Orthorhombic LuSc3CS3 from first principles

LuSc3CS3 was built from Sc4CS3 (Cmmm) by replacing 25% of the Sc by Lu in an ordered pattern.

How was it computed?
Structure relaxed by r2SCAN in the program VASP. Relaxed separately: PBEsol (VASP) and the machine-learned potential PET-OMAD-S.

Computing times, on virtual CPUs of a shared Intel Xeon server
Method | k-points | One run
r2SCAN (VASP) | 7×7×11 | not given
r2SCAN (GPAW) | 7×7×11 | 5.2 min on 8 CPUs
PBEsol (VASP) | 7×7×11 | not given
TM (VASP) | 7×7×11 | not given
PET-OMAD-S | n/a | under 1 s on 1 CPU
One run is the wall time to compute the 8-atom cell from scratch, at fixed geometry with those k-points, plus any analysis of its bands, orbitals and charges, which differs between methods.

The formation energy's elemental references include diamond-cubic C and the S8 molecule. The density of states is a broadened average over interpolated bands, and can be 20% or more from the value at the Fermi level itself.

Where are the atoms?
The crystal is orthorhombic (Amm2). Its primitive cell in extended XYZ format, in Å:
8
Lattice="3.6799 -5.1743 0 3.6799 5.1743 0 0 0 3.5959" pbc="T T T"
C 3.698 0 1.798
S 7.316 0 1.798
S 5.539 -2.55 0
S 5.539 2.55 0
Lu 2.045 0 0
Sc 5.256 0 0
Sc 3.703 -2.335 1.798
Sc 3.703 2.335 1.798

What does the calculation predict?
Property | r2SCAN | PBEsol | PET-OMAD-S
Formation energy (eV/atom) | −1.885 | −1.726 | −1.702
Volume per atom (Å³) | 17.12 | 16.51 | 16.45
Bulk modulus (GPa) | n/a | n/a | 108
Density of states within 0.4 eV of E_F (states/eV per atom) | 0.30 | 0.31 | n/a

It has no band gap in r2SCAN, and the states at the Fermi level are mainly Sc d.

What is known of its stability?
At 0 K, PET-OMAD-S finds no imaginary vibration in a supercell of 64 atoms.